Trigonal Ta2SbV2N5 from first principles

This crystal was derived from Ta2NbV2N5 (P3m1; itself made from TaN by substitution) by replacing Nb by Sb.

The geometry is from PBEsol (VASP, 520 eV cutoff) under symmetry constraints. Values from the machine-learned potential PET-OMat-S follow a separate relaxation.

Computing times, on virtual CPUs of a shared server
Method | k-points | One run
PBEsol (VASP) | 13×13×2 | 4.4 min on 1 CPU
SCAN (VASP) | 13×13×2 | 5.9 min on 2 CPUs
PET-OMat-S | n/a | under 1 s on 1 CPU
One run is the wall time to compute the 10-atom cell from scratch, at fixed geometry with those k-points, plus any analysis of its bands, orbitals and charges, which differs between methods.

A machine-learned potential finds that this structure, once disturbed, distorts and gains at least 64 meV per atom. The density of states is a broadened average over interpolated bands, and can be 20% or more from the value at the Fermi level itself.

Method | Formation energy (eV/atom) | Volume per atom (Å³) | Density of states at E_F (states/eV per atom)
PBEsol | −0.856 | 10.58 | 0.28
PET-OMat-S | −0.740 | 10.83 | n/a

It has no band gap in PBEsol, and the states at the Fermi level are mainly V d and Ta d.

At 0 K, PET-OMat-S finds it unstable, with imaginary vibration at the zone centre (down to 49i cm⁻¹).

The crystal is trigonal (P3m1). Its primitive cell in extended XYZ format, in Å:
10
Lattice="2.9047 0 0 -1.4524 2.5156 0 0 0 14.4819" pbc="T T T"
N 1.452 0.839 14.028
N 1.452 0.839 3.459
N 1.452 0.839 5.914
N 1.452 0.839 8.744
N 1.452 0.839 11.302
V 0 0 4.548
V 0 0 10.045
Sb 0 0 1.518
Ta 0 0 7.309
Ta 0 0 12.784